Relaxed structures: Pb2MgSnSe4

In Pb2MgSnSe4, every Se atom was replaced by S or Te. Each began in the structure of Pb2MgSnSe4, and the atoms and the lattice relaxed within its symmetry.

Pb2MgSnS4 (P2/m), relaxed in PBEsol:
{"group": "P2/m", "cell": {"a": 6.953, "b": 4.012, "c": 7.027, "beta": 109.12}, "sites": [["Mg", "1f", 0, 0.5, 0.5], ["Pb", "1a", 0, 0, 0], ["Pb", "1e", 0.5, 0.5, 0], ["S", "2m", 0.2289, 0, 0.7224], ["S", "2n", 0.2436, 0.5, 0.2692], ["Sn", "1g", 0.5, 0, 0.5]]}

Pb2MgSnS4 (P2/m), relaxed in HSE06:
{"group": "P2/m", "cell": {"a": 7.047, "b": 4.07, "c": 7.073, "beta": 109.34}, "sites": [["Mg", "1f", 0, 0.5, 0.5], ["Pb", "1a", 0, 0, 0], ["Pb", "1e", 0.5, 0.5, 0], ["S", "2m", 0.2285, 0, 0.7235], ["S", "2n", 0.2415, 0.5, 0.2694], ["Sn", "1g", 0.5, 0, 0.5]]}

Pb2MgSnS4 (P2/m), held on the lattice of Pb2MgSnSe4, relaxed in r2SCAN:
{"group": "P2/m", "cell": {"a": 7.308, "b": 4.217, "c": 7.356, "beta": 109.21}, "sites": [["Mg", "1f", 0, 0.5, 0.5], ["Pb", "1a", 0, 0, 0], ["Pb", "1e", 0.5, 0.5, 0], ["S", "2m", 0.2302, 0, 0.7254], ["S", "2n", 0.2412, 0.5, 0.2685], ["Sn", "1g", 0.5, 0, 0.5]]}

Pb2MgSnS4 (P2/m), held on the lattice of Pb2MgSnSe4, relaxed in PBEsol:
{"group": "P2/m", "cell": {"a": 7.218, "b": 4.175, "c": 7.284, "beta": 109.24}, "sites": [["Mg", "1f", 0, 0.5, 0.5], ["Pb", "1a", 0, 0, 0], ["Pb", "1e", 0.5, 0.5, 0], ["S", "2m", 0.2307, 0, 0.7256], ["S", "2n", 0.2426, 0.5, 0.2676], ["Sn", "1g", 0.5, 0, 0.5]]}

Pb2MgSnS4 (P2/m), held on the lattice of Pb2MgSnSe4, relaxed in HSE06:
{"group": "P2/m", "cell": {"a": 7.301, "b": 4.214, "c": 7.343, "beta": 109.27}, "sites": [["Mg", "1f", 0, 0.5, 0.5], ["Pb", "1a", 0, 0, 0], ["Pb", "1e", 0.5, 0.5, 0], ["S", "2m", 0.2308, 0, 0.7262], ["S", "2n", 0.2414, 0.5, 0.2678], ["Sn", "1g", 0.5, 0, 0.5]]}
